Rb2MnGe2O6 (C2221)

The starting structure is that of K2ZnGe2O6 (C2221), with Zn replaced by Mn, and K replaced by Rb.

VASP relaxed the atoms and the lattice in PBE+U, with PBE PAW potentials (O, Mn_pv, Ge_d, Rb_sv), a 520 eV cutoff, Gaussian smearing of 0.05 eV, U = 3.9 eV on Mn d and 4×4×2 k-points along the computed cell's own vectors. r2SCAN was run once at that geometry, with no U, from the same starting spins. The spins are collinear and spin–orbit coupling is left out, so no moment has an orbital part. An atom's moment is the part within a sphere round it, so the atoms' moments needn't add up to the cell's. In a test, such moments on V to Ni lay typically 0.2 to 0.4 μB from measured ordered moments. In a test, a search of spin orders like the one below ended with antiparallel spins for three in four known antiferromagnets, and with parallel ones for seven in eight ferromagnets.

Computing times, on virtual CPUs of a shared server
Method | k-points | Work | Runs | Total CPU time
PBE+U (VASP) | 4×4×2 | 1 cell of 22 atoms, relaxed | 3 | 90 min
r2SCAN (VASP) | 4×4×2 | 1 cell of 22 atoms, fixed geometry | 1 | 52 min
A total includes any relaxation, mostly from another method's geometry, and further runs for band edges, spin states, other properties or references, whose cells and meshes can differ.

The PBE+U formation energy is against the pure elements, each relaxed by the same method but with no U on Mn. It includes the fitted corrections of Wang et al. (2021) that the Materials Project uses: −0.687 eV for each O and −1.668 eV for each Mn. In a test on known compounds, such values lay typically 0.05 eV per atom from measured enthalpies, and over 0.18 in one case of ten. It doesn't show whether the crystal is stable against other compounds.

Property | Method and value
Net spin moment of the 22-atom cell | PBE+U gives 10.00 μB, r2SCAN gives 9.99 μB
Formation energy | PBE+U gives −2.149 eV/atom
Volume | PBE+U gives 17.75 Å³ per atom

In PBE+U the state given has parallel spins, and a gap at the computed k-points. Its spins started with sizes of 5 μB on Mn. The crystal was first relaxed from a start with parallel spins, and one other pattern of signs was then tried at that geometry. The first state is the one given. The other had antiparallel spins that cancel, and lay within 1 meV per atom of Mn of it, above or below. So small a difference leaves the true order open. The relaxation kept the symmetry of the atoms and their starting spins. Any distortions of under 0.02 Å were then averaged out.

The crystal is orthorhombic, C2221 (No. 20), with a = 6.771 Å, b = 10.288 Å, c = 11.211 Å. These and the sites are of the conventional cell, and the computed one has 22 atoms.

Element | Site | Position | Spin moment in PBE+U (μB) | Spin moment in r2SCAN (μB)
O | 8c | 0.1958, 0.1794, 0.1681 | 0.02 | 0.04
O | 8c | 0.1366, 0.4187, 0.3773 | 0.02 | 0.04
O | 4a | 0.0056, 0, 0 | 0.01 | 0.01
O | 4b | 0, 0.0618, 3/4 | 0.00 | 0.00
Mn | 4b | 0, 0.3069, 1/4 | 4.57 | 4.47
Ge | 8c | 0.1510, 0.0152, 0.1375 | 0.02 | 0.02
Rb | 8c | 0.1019, 0.6748, 0.0767 | 0.00 | 0.00